Crystal record: SbVS4 (P63/mmc)

SbVS4 was derived from SbVSe4 (P63/mmc; itself made from TaSe2 by substitution) by replacing Se by S.

How was it computed?
PBE+D3(BJ): plane-wave DFT (GPAW), gave the structure

Computing times, on virtual CPUs of a shared server
Method | k-points | One run
PBE+D3(BJ) (GPAW) | 10×10×1 | 2.1 min on 6 CPUs
One run is the wall time to compute the 12-atom cell from scratch, at fixed geometry with those k-points, plus any analysis of its bands, orbitals and charges, which differs between methods.

The density of states is a broadened average over interpolated bands, and can be 20% or more from the value at the Fermi level itself. The formation energy's elemental references include the S8 molecule. The spins were started parallel, and another order may lie lower.

Where are the atoms?
The crystal is hexagonal (P63/mmc). Its primitive cell in extended XYZ format, in Å:
12
Lattice="1.7 -2.9445 0 1.7 2.9445 0 0 0 23.1933" pbc="T T T"
V 0 0 0
V 0 0 11.597
S 1.7 0.981 1.368
S 1.7 -0.981 12.965
S 1.7 -0.981 21.825
S 1.7 0.981 10.229
S 1.7 0.981 15.652
S 1.7 -0.981 4.055
S 1.7 -0.981 7.541
S 1.7 0.981 19.138
Sb 0 0 5.798
Sb 0 0 17.395

What does the calculation predict?
Method | Formation energy (eV/atom) | Spin moment per atom (μB) | Volume per atom (Å³) | Density of states within 0.4 eV of E_F (states/eV per atom)
PBE+D3(BJ) | −0.433 | 0.15 | 19.35 | 0.58

It has no band gap in PBE+D3(BJ), and the states at the Fermi level are mainly V d and S p.